Computed properties of PdAu2Sn4 (R-3m)

This crystal was derived from PdAu2In4 (R-3m) by replacing In by Sn.

We optimised the atoms and lattice with plane-wave r2SCAN in our DFT code, keeping the symmetry. For comparison we relaxed it with PBEsol (our DFT code), the machine-learned potential SevenNet-l3i5 and N12 (VASP).

Computing times, on virtual CPUs of a shared AMD EPYC server
Method | k-points | One run
r2SCAN (our DFT code) | 10×10×10 | 2.1 min on 1 CPU
r2SCAN (VASP) | 10×10×10 | not given
PBEsol (our DFT code) | 10×10×10 | 80 s on 1 CPU
N12 (VASP) | 10×10×10 | not given
SCAN (VASP) | 10×10×10 | not given
HSE06 (our DFT code) | 8×8×8 | 47 s on 12 CPUs
SevenNet-l3i5 | n/a | under 1 s on 1 CPU
One run is the wall time to compute the 7-atom cell from scratch, at fixed geometry with those k-points, plus any analysis of its bands, orbitals and charges, which differs between methods.

N12 is a nonseparable gradient functional of the Minnesota family, fitted to molecules and solids. The density of states is a broadened average over interpolated bands, and can be 20% or more from the value at the Fermi level itself.

Property | Method and value
Formation energy (eV/atom) | r2SCAN gives −0.189, PBEsol gives −0.274, SevenNet-l3i5 gives −0.248, N12 gives −0.241
Volume per atom (Å³) | r2SCAN gives 23.00, PBEsol gives 22.59, SevenNet-l3i5 gives 23.78, N12 gives 22.84
Bulk modulus (GPa) | SevenNet-l3i5 gives 73
Density of states at E_F (states/eV per atom) | r2SCAN gives 0.40, PBEsol gives 0.42, N12 gives 0.42
Highest phonon at Γ (cm⁻¹) | PBEsol gives 181, SevenNet-l3i5 gives 134

It has no band gap in r2SCAN. It has none in HSE06 either.

At 0 K, PBEsol finds no imaginary vibration at the zone centre.

The crystal is trigonal (R-3m). Its primitive cell in fractional coordinates:
a, b, c = 4.435, 4.435, 9.791 Å; α, β, γ = 103.09°, 103.09°, 60°
Pd 0 0 0
Sn 0.2007 0.2007 0.6021
Sn 0.7993 0.7993 0.3979
Sn 0.3741 0.3741 0.1224
Sn 0.6259 0.6259 0.8776
Au 0.0973 0.0973 0.292
Au 0.9027 0.9027 0.708